Relaxed structures: AgAlTe2

The amount of Cd in AgAlTe2 was varied, by putting it in place of one Ag atom (site 3 of 4) in cells of 32 and 16 atoms. In each cell the atoms and the lattice relaxed.

Cd substituting for Ag (site 3 of 4) in AgAlTe2 (Pm), 12.5% Cd, relaxed in PBEsol:
32
Lattice="7.3549 0 7.5054 -7.5975 7.8017 -0.1857 -7.5975 -7.8017 -0.1857" pbc="T T T"
Al -7.658 2.611 -0.182
Al -7.658 5.191 -0.182
Te -9.973 -1.946 1.24
Te -10.038 2.038 1.214
Te -2.441 -2.038 1.399
Te -2.375 1.946 1.426
Te -6.202 -5.952 2.029
Te -6.202 -1.849 2.029
Te -6.197 1.831 2.043
Te -6.197 5.971 2.043
Al -11.693 0.019 2.179
Al -4.096 -0.019 2.365
Ag -2.459 3.901 3.443
Ag -2.499 -3.901 3.521
Ag -7.646 -0.019 3.524
Al -5.2 -3.901 3.616
Al -5.162 3.901 3.591
Ag -0.049 0.019 3.71
Ag -3.83 0.005 5.005
Te -1.632 -6.02 5.094
Te -1.632 -1.782 5.094
Te -1.65 1.808 5.077
Te -1.65 5.994 5.077
Ag 3.768 -0.005 5.19
Te -5.561 -2.056 5.636
Te -5.454 2.147 5.687
Te 2.036 2.056 5.821
Te 2.143 -2.147 5.873
Cd -3.914 -3.901 7.082
Ag -4.032 3.901 7.216
Al -0.265 -5.192 7.301
Al -0.265 -2.609 7.301

Cd substituting for Ag (site 3 of 4) in AgAlTe2 (Pm), 25% Cd, relaxed in PBEsol:
16
Lattice="-7.6929 0 -0.3276 0.1054 0 -7.2312 0 -7.8364 0" pbc="T T T"
Te -2.305 -5.85 -5.829
Te -2.305 -1.987 -5.829
Te -6.14 -5.984 -5.355
Te -6.14 -1.852 -5.355
Al -4.034 0 -4.973
Ag -7.59 0 -3.886
Al -5.089 -3.918 -3.813
Ag -2.375 -3.918 -3.787
Ag -3.644 0 -2.353
Te -1.473 -6.016 -2.186
Te -1.473 -1.82 -2.186
Te -5.361 -5.748 -1.779
Te -5.361 -2.089 -1.779
Cd -3.67 -3.918 -0.343
Al -0.026 -5.212 -0.003
Al -0.026 -2.625 -0.003
